Relaxed structures: Cs3TaSe4

Hydrostatic pressure was applied to Cs3TaSe4. The atoms and the lattice relaxed at each pressure.

Cs3TaSe4 (I-42m), unstable to distortion according to a learned potential, relaxed in MS-PBEl (VASP):
{"group": "I-42m", "cell": {"a": 7.782, "c": 14.25}, "sites": [["Cs", "2a", 0, 0, 0], ["Cs", "4d", 0, 0.5, 0.25], ["Se", "8i", 0.18, 0.18, 0.596], ["Ta", "2b", 0, 0, 0.5]]}

Cs3TaSe4 (I-42m), at 1.5 GPa, relaxed in HSE06 (VASP):
{"group": "I-42m", "cell": {"a": 7.437, "c": 13.504}, "sites": [["Cs", "2a", 0, 0, 0], ["Cs", "4d", 0, 0.5, 0.25], ["Se", "8i", 0.1877, 0.1877, 0.5986], ["Ta", "2b", 0, 0, 0.5]]}

Cs3TaSe4 (I-42m), at 1.5 GPa, relaxed in PBEsol (GPAW):
{"group": "I-42m", "cell": {"a": 7.343, "c": 13.322}, "sites": [["Cs", "2a", 0, 0, 0], ["Cs", "4d", 0, 0.5, 0.25], ["Se", "8i", 0.1906, 0.1906, 0.5994], ["Ta", "2b", 0, 0, 0.5]]}

Cs3TaSe4 (I-42m), at 1.5 GPa, relaxed in r2SCAN (VASP):
{"group": "I-42m", "cell": {"a": 7.53, "c": 13.176}, "sites": [["Cs", "2a", 0, 0, 0], ["Cs", "4d", 0, 0.5, 0.25], ["Se", "8i", 0.1874, 0.1874, 0.5995], ["Ta", "2b", 0, 0, 0.5]]}

Cs3TaSe4 (I-42m), at 1.5 GPa, relaxed in MS-PBEl (VASP):
{"group": "I-42m", "cell": {"a": 7.574, "c": 13.487}, "sites": [["Cs", "2a", 0, 0, 0], ["Cs", "4d", 0, 0.5, 0.25], ["Se", "8i", 0.1854, 0.1854, 0.5987], ["Ta", "2b", 0, 0, 0.5]]}
